Crystal record: Ge3Se4O2 (P1)

Ge3Se4O2 was built from GeO2 (P3121) by replacing 66.7% of the O by Se in an ordered pattern.

Method
We optimised the atoms and lattice with plane-wave HSE06 in our DFT code. We then ran SCAN (VASP) on the result. For comparison we relaxed it with r2SCAN (our DFT code) and the machine-learned potential SevenNet-0.

Computing times, on virtual CPUs of a shared AMD EPYC server
Method | k-points | One run
HSE06 (our DFT code) | 4×4×3 | 2.3 min on 2 CPUs
r2SCAN (our DFT code) | 6×6×4 | 3.7 min on 1 CPU
SCAN (VASP) | 6×6×4 | not given
r2SCAN-L (VASP) | 6×6×4 | not given
DD-RSH-CAM (our DFT code) | 3×3×2 | 93 s on 1 CPU
SevenNet-0 | n/a | under 1 s on 1 CPU
One run is the wall time to compute the 9-atom cell from scratch, at fixed geometry with those k-points, plus any analysis of its bands, orbitals and charges, which differs between methods. One run of DD-RSH-CAM (our DFT code) leaves out the run for its permittivity. Semilocal runs correct the energies, forces and stresses of HSE06 (our DFT code) for a coarse k-mesh, and a single run's time leaves them out.

The HSE06 k-mesh is coarse, which can put its gap about 0.05 eV off.

Structure
The crystal is triclinic (P1). Its primitive cell in extended XYZ format, in Å:
9
Lattice="5.9616 0.018 -0.1357 -2.9656 5.2495 -0.1797 -0.1544 -0.3266 6.7593" pbc="T T T"
Se -1.574 3.183 2.338
Se 4.111 -0.016 4.009
Se 1.201 1.429 1.607
Se 3.41 3.525 5.912
O 0.359 2.16 5.166
O 0.819 4.512 0.426
Ge -0.114 5.012 1.842
Ge -1.281 2.236 4.489
Ge 1.317 2.647 6.566

Properties
Property | Method and value
Band gap (eV) | HSE06 gives 2.23, r2SCAN gives 1.66, SCAN gives 1.59
Formation energy (eV/atom) | HSE06 gives −0.620, r2SCAN gives −0.649, SevenNet-0 gives −0.610
Volume per atom (Å³) | HSE06 gives 23.48, r2SCAN gives 23.27, SevenNet-0 gives 24.75
Bulk modulus (GPa) | SevenNet-0 gives 24
Harmonic-mean electron mass (m_e) | r2SCAN gives 0.393
Harmonic-mean hole mass (m_e) | r2SCAN gives 1.17
Shear modulus (GPa) | SevenNet-0 gives 12
Debye temperature from elasticity (K) | SevenNet-0 gives 194

In HSE06 the gap is indirect.

Stability
At 0 K, HSE06 finds no imaginary vibration at the zone centre. Its HSE06 energy of mixing from GeO2 and GeSe2 in the P3121 structure is +82 meV/atom.